Relaxed structures: SiCO4

The outermost plane of O on both faces of a (010) film of SiCO4 was replaced by Se or Te. The film has 24 atoms in its cell. They relaxed, at the in-plane lattice that an earlier step gave it.

A (010) film of SiCO4, about 8 Å thick (on the ordered crystal's own axes), relaxed in PBE (VASP):
24
Lattice="7.4877 -0.0038 0 -0.069 4.4992 0 0 0 19.5628" pbc="T T F"
O 2.242 2.758 6.168
C 1.404 2.317 6.899
O 0.087 2.677 6.879
O 5.989 0.578 7.524
O 5.124 3.012 7.848
O 1.564 1.385 7.882
Si 6.465 2.083 7.95
O 3.819 0.215 8.117
C 5.052 4.305 8.306
Si 2.648 0.893 9.003
O 6.943 2.022 9.525
O 5.393 4.341 9.688
O 1.649 4.343 9.875
O 3.199 2.024 10.038
Si 6.392 0.891 10.56
C 1.308 4.307 11.257
O 0.075 0.217 11.446
Si 2.721 2.085 11.613
O 5.308 1.383 11.681
O 1.38 3.014 11.715
O 2.245 0.58 12.039
C 5.148 2.315 12.664
O 3.831 2.675 12.683
O 5.986 2.756 13.394

A (010) film of SiCO4, about 8 Å thick (on the ordered crystal's own axes), with Se for the outermost O, relaxed in PBE (VASP):
24
Lattice="7.4877 -0.0038 0 -0.069 4.4992 0 0 0 20.1648" pbc="T T F"
Se 2.429 2.577 5.731
C 1.34 2.219 7.078
O 0.059 2.672 7.157
O 5.98 0.6 7.847
O 1.57 1.45 8.167
O 5.118 3.037 8.178
Si 6.458 2.108 8.267
O 3.803 0.231 8.415
C 5.038 4.332 8.626
Si 2.633 0.927 9.287
O 6.942 2.048 9.84
O 5.36 4.385 10.011
O 1.616 4.387 10.154
O 3.198 2.05 10.325
Si 6.377 0.925 10.877
C 1.294 4.334 11.538
O 0.06 0.233 11.75
Si 2.714 2.11 11.898
O 5.313 1.448 11.997
O 1.374 3.039 11.987
O 2.236 0.602 12.318
O 3.803 2.67 13.008
C 5.084 2.217 13.086
Se 6.173 2.575 14.433

A (010) film of SiCO4, about 8 Å thick (on the ordered crystal's own axes), with Te for the outermost O, relaxed in PBE (VASP):
24
Lattice="7.4877 -0.0038 0 -0.069 4.4992 0 0 0 20.1648" pbc="T T F"
Te 2.477 2.512 5.454
C 1.322 2.2 7.051
O 0.048 2.668 7.147
O 5.975 0.603 7.851
O 1.588 1.484 8.162
O 5.112 3.042 8.188
Si 6.452 2.113 8.266
O 3.798 0.235 8.416
C 5.032 4.339 8.632
Si 2.63 0.939 9.287
O 6.945 2.053 9.835
O 5.35 4.399 10.018
O 1.606 4.4 10.147
O 3.201 2.055 10.329
Si 6.374 0.937 10.878
C 1.288 4.341 11.533
O 0.054 0.237 11.748
Si 2.708 2.115 11.899
O 5.332 1.482 12.003
O 1.368 3.043 11.977
O 2.231 0.605 12.314
O 3.792 2.666 13.018
C 5.066 2.198 13.114
Te 6.221 2.51 14.71
